Relaxed structures: Ag4Zn3

The amount of Au in Ag4Zn3 was varied, by putting it in place of one Ag atom (14-fold site) in cells of 28 and 7 atoms. In each cell the atoms and the lattice relaxed.

Ag4Zn3 (P6/mmm), relaxed in PBEsol:
{"group": "P6/mmm", "cell": {"a": 4.909, "c": 5.24}, "sites": [["Ag", "2c", "1/3", "2/3", 0], ["Ag", "2e", 0, 0, 0.2453], ["Zn", "3g", 0, 0.5, 0.5]]}

Ag4Zn3 (P6/mmm), relaxed in r2SCAN+SOC (doubtful: the cell's symmetry or starting geometry may have kept it from a lower structure):
{"group": "P6/mmm", "cell": {"a": 4.947, "c": 5.305}, "sites": [["Ag", "2c", "1/3", "2/3", 0], ["Ag", "2e", 0, 0, 0.2452], ["Zn", "3g", 0, 0.5, 0.5]]}

Ag4Zn3 (P6/mmm), relaxed in HISS:
{"group": "P6/mmm", "cell": {"a": 5.004, "c": 5.34}, "sites": [["Ag", "2c", "1/3", "2/3", 0], ["Ag", "2e", 0, 0, 0.2455], ["Zn", "3g", 0, 0.5, 0.5]]}

Ag4Zn3 (P6/mmm), relaxed in HSE06 (doubtful: the cell's symmetry or starting geometry may have kept it from a lower structure):
{"group": "P6/mmm", "cell": {"a": 5.017, "c": 5.344}, "sites": [["Ag", "2c", "1/3", "2/3", 0], ["Ag", "2e", 0, 0, 0.2454], ["Zn", "3g", 0, 0.5, 0.5]]}

Au substituting for Ag (14-fold site) in Ag4Zn3 (P6/mmm), 6.25% Au, relaxed in r2SCAN (doubtful: the cells may differ in a second way, such as a distortion that only some of them made, so their differences needn't come from the stated change):
{"group": "Fmm2", "cell": {"a": 9.898, "b": 16.911, "c": 10.848}, "sites": [["Ag", "4a", 0, 0, 0.3817], ["Ag", "4a", 0, 0, 0.6248], ["Ag", "4a", 0, 0, 0.879], ["Ag", "8b", 0.25, 0.25, 0.1207], ["Ag", "8b", 0.25, 0.25, 0.3765], ["Ag", "8c", 0, 0.1644, 0.9946], ["Ag", "8c", 0, 0.1678, 0.5064], ["Ag", "16e", 0.2471, 0.0844, 0.5002], ["Au", "4a", 0, 0, 0.1244], ["Zn", "8c", 0, 0.2482, 0.2797], ["Zn", "8d", 0.2491, 0, 0.2798], ["Zn", "16e", 0.1251, 0.1244, 0.2294], ["Zn", "16e", 0.1252, 0.1255, 0.7391]]}

Au substituting for Ag (14-fold site) in Ag4Zn3 (P6/mmm), 6.25% Au, relaxed in PBEsol:
{"group": "Fmm2", "cell": {"a": 9.794, "b": 17.105, "c": 10.462}, "sites": [["Ag", "4a", 0, 0, 0.3812], ["Ag", "4a", 0, 0, 0.6252], ["Ag", "4a", 0, 0, 0.8786], ["Ag", "8b", 0.25, 0.25, 0.1227], ["Ag", "8b", 0.25, 0.25, 0.3774], ["Ag", "8c", 0, 0.1667, 0.5006], ["Ag", "8c", 0, 0.1672, 0.9994], ["Ag", "16e", 0.2496, 0.0834, 0.4987], ["Au", "4a", 0, 0, 0.1254], ["Zn", "8c", 0, 0.2499, 0.2534], ["Zn", "8d", 0.2497, 0, 0.25], ["Zn", "16e", 0.1249, 0.125, 0.2477], ["Zn", "16e", 0.1251, 0.1251, 0.7493]]}

Au substituting for Ag (14-fold site) in Ag4Zn3 (P6/mmm), 6.25% Au, relaxed in r2SCAN+SOC (doubtful: the cells may differ in a second way, such as a distortion that only some of them made, so their differences needn't come from the stated change):
{"group": "Fmm2", "cell": {"a": 9.893, "b": 16.91, "c": 10.833}, "sites": [["Ag", "4a", 0, 0, 0.3818], ["Ag", "4a", 0, 0, 0.6251], ["Ag", "4a", 0, 0, 0.8794], ["Ag", "8b", 0.25, 0.25, 0.1208], ["Ag", "8b", 0.25, 0.25, 0.3766], ["Ag", "8c", 0, 0.1641, 0.9943], ["Ag", "8c", 0, 0.168, 0.5069], ["Ag", "16e", 0.2469, 0.0843, 0.5001], ["Au", "4a", 0, 0, 0.1249], ["Zn", "8c", 0, 0.248, 0.2796], ["Zn", "8d", 0.2491, 0, 0.2792], ["Zn", "16e", 0.125, 0.1243, 0.2284], ["Zn", "16e", 0.1252, 0.1256, 0.74]]}

Au substituting for Ag (14-fold site) in Ag4Zn3 (P6/mmm), 6.25% Au, relaxed in HISS (doubtful: the cells may differ in a second way, such as a distortion that only some of them made, so their differences needn't come from the stated change):
{"group": "Fmm2", "cell": {"a": 10.004, "b": 17.15, "c": 10.851}, "sites": [["Ag", "4a", 0, 0, 0.3816], ["Ag", "4a", 0, 0, 0.6255], ["Ag", "4a", 0, 0, 0.8798], ["Ag", "8b", 0.25, 0.25, 0.1214], ["Ag", "8b", 0.25, 0.25, 0.3765], ["Ag", "8c", 0, 0.1651, 0.9963], ["Ag", "8c", 0, 0.167, 0.5036], ["Ag", "16e", 0.2485, 0.0839, 0.5002], ["Au", "4a", 0, 0, 0.1259], ["Zn", "8c", 0, 0.2488, 0.2748], ["Zn", "8d", 0.2493, 0, 0.2742], ["Zn", "16e", 0.1249, 0.1244, 0.2317], ["Zn", "16e", 0.1252, 0.1254, 0.7415]]}

Au substituting for Ag (14-fold site) in Ag4Zn3 (P6/mmm), 6.25% Au, relaxed in HSE06 (doubtful: the cells may differ in a second way, such as a distortion that only some of them made, so their differences needn't come from the stated change):
{"group": "Fmm2", "cell": {"a": 10.036, "b": 17.164, "c": 10.885}, "sites": [["Ag", "4a", 0, 0, 0.3815], ["Ag", "4a", 0, 0, 0.6253], ["Ag", "4a", 0, 0, 0.8797], ["Ag", "8b", 0.25, 0.25, 0.121], ["Ag", "8b", 0.25, 0.25, 0.3764], ["Ag", "8c", 0, 0.1647, 0.9958], ["Ag", "8c", 0, 0.1671, 0.5047], ["Ag", "16e", 0.2479, 0.0841, 0.5003], ["Au", "4a", 0, 0, 0.1254], ["Zn", "8c", 0, 0.2485, 0.2781], ["Zn", "8d", 0.2493, 0, 0.278], ["Zn", "16e", 0.125, 0.1243, 0.2295], ["Zn", "16e", 0.1252, 0.1255, 0.7402]]}

Au substituting for Ag (14-fold site) in Ag4Zn3 (P6/mmm), 25% Au, relaxed in r2SCAN (doubtful: the cells may differ in a second way, such as a distortion that only some of them made, so their differences needn't come from the stated change):
7
Lattice="4.9629 0 0 -2.4814 4.2475 0 0 0 5.3783" pbc="T T T"
Au 0 0 1.378
Zn -1.241 2.124 2.526
Zn 1.241 2.124 2.526
Zn 2.481 0 2.947
Ag 0 0 4.124
Ag 2.481 1.427 5.351
Ag 0 2.821 5.351

Au substituting for Ag (14-fold site) in Ag4Zn3 (P6/mmm), 25% Au, relaxed in PBEsol (doubtful: the cells may differ in a second way, such as a distortion that only some of them made, so their differences needn't come from the stated change):
7
Lattice="4.9207 0 0 -2.4604 4.2237 0 0 0 5.2961" pbc="T T T"
Au 0 0 1.345
Zn -1.23 2.112 2.516
Zn 1.23 2.112 2.516
Zn 2.46 0 2.861
Ag 0 0 4.046
Ag 2.46 1.416 5.274
Ag 0 2.808 5.274

Au substituting for Ag (14-fold site) in Ag4Zn3 (P6/mmm), 25% Au, relaxed in r2SCAN+SOC (doubtful: the cells may differ in a second way, such as a distortion that only some of them made, so their differences needn't come from the stated change):
7
Lattice="4.9584 0 0 -2.4792 4.2459 0 0 0 5.3672" pbc="T T T"
Au 0 0 1.382
Zn -1.24 2.123 2.521
Zn 1.24 2.123 2.521
Zn 2.479 0 2.929
Ag 0 0 4.121
Ag 2.479 1.425 5.339
Ag 0 2.821 5.339

Au substituting for Ag (14-fold site) in Ag4Zn3 (P6/mmm), 25% Au, relaxed in HISS (doubtful: the cells may differ in a second way, such as a distortion that only some of them made, so their differences needn't come from the stated change):
7
Lattice="4.9965 0 0 -2.4982 4.305 0 0 0 5.3787" pbc="T T T"
Au 0 0 1.387
Zn -1.249 2.153 2.552
Zn 1.249 2.153 2.552
Zn 2.498 0 2.87
Ag 0 0 4.126
Ag 2.498 1.439 5.359
Ag 0 2.866 5.359

Au substituting for Ag (14-fold site) in Ag4Zn3 (P6/mmm), 25% Au, relaxed in HSE06 (doubtful: the cells may differ in a second way, such as a distortion that only some of them made, so their differences needn't come from the stated change):
7
Lattice="5.0196 0 0 -2.5098 4.3086 0 0 0 5.3919" pbc="T T T"
Au 0 0 1.389
Zn -1.255 2.154 2.538
Zn 1.255 2.154 2.538
Zn 2.51 0 2.92
Ag 0 0 4.137
Ag 2.51 1.444 5.371
Ag 0 2.865 5.371
